Computed properties of ZnMoN2 (P63/mmc)

This crystal was modelled from MgMoN2 (P63/mmc) by replacing Mg by Zn.

The geometry is from r2SCAN (VASP, 520 eV cutoff) under symmetry constraints. Single-point runs followed with the hybrid HSE06 (Quantum ESPRESSO).

Computing times, on virtual CPUs of a shared Intel Xeon server
Method | k-points | One run
r2SCAN (VASP) | 9×9×2 | not given
GLLB-SC (GPAW) | 9×9×2 | 56 s on 2 CPUs
mTASK (VASP) | 9×9×2 | not given
HSE06 (Quantum ESPRESSO) | 5×5×1 | not given
TPSSh (VASP) | 5×5×1 | not given
One run is the wall time to compute the 8-atom cell from scratch, at fixed geometry with those k-points, plus any analysis of its bands, orbitals and charges, which differs between methods.

The HSE06 k-mesh misses a band edge, which was reached by a step of 0.23 eV along the r2SCAN bands. A mobility here is the drift mobility that phonons alone allow, with no impurities, defects or alloy disorder; a Hall mobility can be 0.6 to 2 times that. It is from the Boltzmann equation at the r2SCAN geometry, with bands fitted to a separate HSE06 run and spin–orbit coupling added. The phonons and couplings are PBEsol's, as the program for them takes no meta-GGA. The phonons are adjusted to match the speeds of sound and zone-centre vibrations of r2SCAN (VASP), and PBEsol's permittivity is lowered by a rule tuned to measured ones. In tests with r2SCAN the mobility was 0.7 to 1.2 times the highest measured one for the purest crystals (Si, Ge, GaAs and InP). Across 33 crystals this ratio was typically 1.3, as it was with PBEsol, and between 0.8 and 5 in four cases out of five. A change of under about 10% can be numerical.

Property | r2SCAN | HSE06
Band gap (eV) | 0.46 | 0.90
Formation energy (eV/atom) | −0.448 | n/a
Volume per atom (Å³) | 9.82 | n/a
Electron mobility at 300 K (mean over directions), in cm²/(V s) | 94 | n/a

In r2SCAN the gap is indirect; the valence edge is mainly Mo d and N p; the conduction edge is mainly Mo d and Zn s.

At 0 K, r2SCAN finds no imaginary vibration at the zone centre.

data_ZnMoN2
_symmetry_space_group_name_H-M 'P63/mmc'
_symmetry_Int_Tables_number 194
_cell_length_a 2.909
_cell_length_b 2.909
_cell_length_c 10.717
_cell_angle_alpha 90
_cell_angle_beta 90
_cell_angle_gamma 120
loop_
_atom_site_label
_atom_site_fract_x
_atom_site_fract_y
_atom_site_fract_z
N1 0.6667 0.3333 0.1295
Zn1 0 0 0
Mo1 0.3333 0.6667 0.25